Relaxed structures: Pd4NiAlP

In Pd4NiAlP, one Pd atom in 16 was replaced by Cu or Zn. All runs used one cell of 28 atoms, in which the atoms and the lattice relaxed.

Pd4NiAlP (P4/mmm), relaxed in r2SCAN:
{"group": "P4/mmm", "cell": {"a": 3.882, "c": 6.519}, "sites": [["Al", "1c", 0.5, 0.5, 0], ["Ni", "1a", 0, 0, 0], ["P", "1b", 0, 0, 0.5], ["Pd", "4i", 0, 0.5, 0.2769]]}

Pd4NiAlP (P4/mmm), relaxed in PBEsol:
{"group": "P4/mmm", "cell": {"a": 3.858, "c": 6.491}, "sites": [["Al", "1c", 0.5, 0.5, 0], ["Ni", "1a", 0, 0, 0], ["P", "1b", 0, 0, 0.5], ["Pd", "4i", 0, 0.5, 0.2784]]}

Pd4NiAlP (P4/mmm), relaxed in r2SCAN+rVV10:
{"group": "P4/mmm", "cell": {"a": 3.867, "c": 6.502}, "sites": [["Al", "1c", 0.5, 0.5, 0], ["Ni", "1a", 0, 0, 0], ["P", "1b", 0, 0, 0.5], ["Pd", "4i", 0, 0.5, 0.2771]]}

Pd4NiAlP (P4/mmm), relaxed in HSE06:
{"group": "P4/mmm", "cell": {"a": 3.871, "c": 6.511}, "sites": [["Al", "1c", 0.5, 0.5, 0], ["Ni", "1a", 0, 0, 0], ["P", "1b", 0, 0, 0.5], ["Pd", "4i", 0, 0.5, 0.279]]}

Cu substituting for Pd in Pd4NiAlP (P4/mmm), 1 in 16, relaxed in r2SCAN:
28
Lattice="0 7.7126 0 -7.7834 0 0 3.8917 3.8563 6.5048" pbc="T T T"
Ni 0 0.1 0.026
Ni 0 3.756 0.026
Ni -3.892 3.87 0.002
Al -5.811 5.784 0.014
Al -1.972 5.784 0.014
Ni -3.892 7.699 0.002
Pd -3.892 1.928 1.798
Cu 0 1.928 1.809
Pd -5.867 3.806 1.809
Pd -1.916 3.806 1.809
Pd -3.892 5.784 1.813
Pd 0 5.784 1.752
Pd -5.867 7.763 1.809
Pd -1.916 7.763 1.809
P 0 3.86 3.239
P 0 7.708 3.239
P -3.892 3.84 3.255
P -3.892 7.729 3.255
Pd -1.95 3.851 4.71
Pd 1.95 3.851 4.71
Pd -3.892 5.784 4.664
Pd 0 5.784 4.691
Pd -1.95 7.718 4.71
Pd 1.95 7.718 4.71
Pd 0 9.641 4.653
Pd -3.892 9.641 4.771
Al -1.937 5.784 6.48
Al 1.937 5.784 6.48

Cu substituting for Pd in Pd4NiAlP (P4/mmm), 1 in 16, relaxed in PBEsol:
28
Lattice="0 7.6726 0 -7.7339 0 0 3.867 3.8363 6.4742" pbc="T T T"
Ni 0 0.09 0.023
Ni 0 3.746 0.023
Ni -3.867 3.85 0.003
Al -5.778 5.754 0.013
Al -1.955 5.754 0.013
Ni -3.867 7.659 0.003
Pd -3.867 1.918 1.799
Cu 0 1.918 1.807
Pd -5.829 3.788 1.809
Pd -1.904 3.788 1.809
Pd -3.867 5.754 1.813
Pd 0 5.754 1.759
Pd -5.829 7.721 1.809
Pd -1.904 7.721 1.809
P -3.867 3.821 3.238
P 0 3.843 3.228
P -3.867 7.688 3.238
P 0 7.666 3.228
Pd -3.867 5.754 4.637
Pd 0 9.591 4.623
Pd -1.937 3.831 4.678
Pd 1.937 3.831 4.678
Pd 0 5.754 4.662
Pd -1.937 7.678 4.678
Pd 1.937 7.678 4.678
Pd -3.867 9.591 4.731
Al -1.925 5.754 6.451
Al 1.925 5.754 6.451

Cu substituting for Pd in Pd4NiAlP (P4/mmm), 1 in 16, relaxed in r2SCAN+rVV10:
28
Lattice="0 7.6853 0 -7.7589 0 0 3.8794 3.8426 6.4834" pbc="T T T"
Ni 0 0.097 0.026
Ni 0 3.745 0.026
Ni -3.879 3.856 0.002
Al -5.794 5.764 0.014
Al -1.965 5.764 0.014
Ni -3.879 7.672 0.002
Pd 0 5.764 1.749
Pd -3.879 1.921 1.791
Cu 0 1.921 1.802
Pd -5.848 3.792 1.803
Pd -1.911 3.792 1.803
Pd -3.879 5.764 1.808
Pd -5.848 7.736 1.803
Pd -1.911 7.736 1.803
P -3.879 3.826 3.244
P 0 3.845 3.228
P -3.879 7.702 3.244
P 0 7.682 3.228
Pd -3.879 5.764 4.65
Pd 0 9.607 4.638
Pd -1.944 3.837 4.694
Pd 1.944 3.837 4.694
Pd 0 5.764 4.675
Pd -1.944 7.691 4.694
Pd 1.944 7.691 4.694
Pd -3.879 9.607 4.753
Al -1.932 5.764 6.459
Al 1.932 5.764 6.459

Cu substituting for Pd in Pd4NiAlP (P4/mmm), 1 in 16, relaxed in HSE06:
28
Lattice="0 7.704 0 -7.7549 0 0 3.8775 3.852 6.5018" pbc="T T T"
Ni 0 0.091 0.023
Ni 0 3.761 0.023
Ni -3.877 3.867 0.004
Al -5.796 5.778 0.012
Al -1.959 5.778 0.012
Ni -3.877 7.689 0.004
Pd -3.877 1.926 1.816
Cu 0 1.926 1.819
Pd -5.848 3.801 1.822
Pd -1.907 3.801 1.822
Pd -3.877 5.778 1.821
Pd 0 5.778 1.773
Pd -5.848 7.755 1.822
Pd -1.907 7.755 1.822
P 0 3.871 3.248
P 0 7.685 3.248
P -3.877 3.841 3.253
P -3.877 7.715 3.253
Pd 0 9.63 4.632
Pd -1.944 3.845 4.695
Pd 1.944 3.845 4.695
Pd -3.877 5.778 4.656
Pd 0 5.778 4.679
Pd -1.944 7.711 4.695
Pd 1.944 7.711 4.695
Pd -3.877 9.63 4.739
Al -1.92 5.778 6.47
Al 1.92 5.778 6.47

Zn substituting for Pd in Pd4NiAlP (P4/mmm), 1 in 16, relaxed in r2SCAN:
28
Lattice="0 7.7579 0 -7.7921 0 0 3.896 3.879 6.5088" pbc="T T T"
Ni 0 0.097 0.019
Ni 0 3.782 0.019
Ni -3.896 3.904 0.013
Al -5.82 5.818 0.019
Al -1.972 5.818 0.019
Ni -3.896 7.733 0.013
Zn 0 1.939 1.736
Pd -3.896 1.939 1.803
Pd -5.884 3.813 1.814
Pd -1.908 3.813 1.814
Pd -3.896 5.818 1.816
Pd 0 5.818 1.751
Pd -5.884 7.824 1.814
Pd -1.908 7.824 1.814
P -3.896 3.871 3.251
P 0 3.925 3.281
P 0 7.712 3.281
P -3.896 7.766 3.251
Pd -1.959 3.866 4.719
Pd 1.959 3.866 4.719
Pd -3.896 5.818 4.664
Pd 0 5.818 4.707
Pd -1.959 7.77 4.719
Pd 1.959 7.77 4.719
Pd 0 9.697 4.657
Pd -3.896 9.697 4.771
Al -1.888 5.818 6.45
Al 1.888 5.818 6.45

Zn substituting for Pd in Pd4NiAlP (P4/mmm), 1 in 16, relaxed in PBEsol:
28
Lattice="0 7.7138 0 -7.7393 0 0 3.8697 3.8569 6.4828" pbc="T T T"
Ni 0 0.082 0.017
Ni 0 3.775 0.017
Ni -3.87 3.885 0.013
Al -5.785 5.785 0.018
Al -1.954 5.785 0.018
Ni -3.87 7.685 0.013
Zn 0 1.928 1.732
Pd -3.87 1.928 1.804
Pd -5.844 3.795 1.816
Pd -1.895 3.795 1.816
Pd -3.87 5.785 1.82
Pd 0 5.785 1.763
Pd -5.844 7.776 1.816
Pd -1.895 7.776 1.816
P -3.87 3.849 3.237
P -3.87 7.722 3.237
P 0 3.907 3.273
P 0 7.663 3.273
Pd -3.87 5.785 4.645
Pd 0 9.642 4.621
Pd -1.945 3.845 4.689
Pd 1.945 3.845 4.689
Pd 0 5.785 4.687
Pd -1.945 7.726 4.689
Pd 1.945 7.726 4.689
Pd -3.87 9.642 4.728
Al -1.877 5.785 6.427
Al 1.877 5.785 6.427

Zn substituting for Pd in Pd4NiAlP (P4/mmm), 1 in 16, relaxed in r2SCAN+rVV10:
28
Lattice="0 7.7311 0 -7.7649 0 0 3.8824 3.8655 6.4878" pbc="T T T"
Ni 0 0.095 0.019
Ni 0 3.77 0.019
Ni -3.882 3.891 0.012
Al -5.799 5.798 0.019
Al -1.966 5.798 0.019
Ni -3.882 7.706 0.012
Zn 0 1.933 1.732
Pd 0 5.798 1.746
Pd -3.882 1.933 1.798
Pd -5.863 3.801 1.809
Pd -1.902 3.801 1.809
Pd -3.882 5.798 1.813
Pd -5.863 7.795 1.809
Pd -1.902 7.795 1.809
P -3.882 3.856 3.241
P -3.882 7.741 3.241
P 0 3.911 3.27
P 0 7.685 3.27
Pd -3.882 5.798 4.65
Pd 0 9.664 4.639
Pd -1.951 3.854 4.703
Pd 1.951 3.854 4.703
Pd 0 5.798 4.693
Pd -1.951 7.743 4.703
Pd 1.951 7.743 4.703
Pd -3.882 9.664 4.754
Al -1.884 5.798 6.431
Al 1.884 5.798 6.431

Zn substituting for Pd in Pd4NiAlP (P4/mmm), 1 in 16, relaxed in HSE06:
28
Lattice="0 7.7558 0 -7.7594 0 0 3.8797 3.8779 6.5057" pbc="T T T"
Ni 0 0.094 0.02
Ni 0 3.784 0.02
Ni -3.88 3.899 0.014
Al -5.8 5.817 0.017
Al -1.959 5.817 0.017
Ni -3.88 7.735 0.014
Zn 0 1.939 1.749
Pd -3.88 1.939 1.826
Pd -5.861 3.808 1.826
Pd -1.898 3.808 1.826
Pd -3.88 5.817 1.821
Pd 0 5.817 1.772
Pd -5.861 7.826 1.826
Pd -1.898 7.826 1.826
P -3.88 3.88 3.25
P 0 3.94 3.285
P 0 7.694 3.285
P -3.88 7.753 3.25
Pd 0 9.695 4.631
Pd -1.951 3.864 4.706
Pd 1.951 3.864 4.706
Pd -3.88 5.817 4.656
Pd 0 5.817 4.692
Pd -1.951 7.77 4.706
Pd 1.951 7.77 4.706
Pd -3.88 9.695 4.746
Al -1.861 5.817 6.438
Al 1.861 5.817 6.438
